Relaxed structures: FeAlO3

In FeAlO3, every Al atom was replaced by Sc, Ga or In. Each began in the structure of FeAlO3, and the atoms and the lattice relaxed within its symmetry.

FeGaO3 (R32), spin-polarized, not the ground state, relaxed in PBEsol:
{"group": "R32", "cell": {"a": 5.044, "c": 13.53}, "sites": [["Fe", "6c", 0, 0, 0.3938], ["Ga", "6c", 0, 0, 0.106], ["O", "9d", 0, 0.2991, 0], ["O", "9e", 0, 0.6917, 0.5]]}

FeScO3 (R32), held on the lattice of FeAlO3, spin-polarized, relaxed in PBEsol:
{"group": "R32", "cell": {"a": 4.926, "c": 13.261}, "sites": [["Fe", "6c", 0, 0, 0.4017], ["O", "9d", 0, 0.3317, 0], ["O", "9e", 0, 0.7168, 0.5], ["Sc", "6c", 0, 0, 0.1029]]}
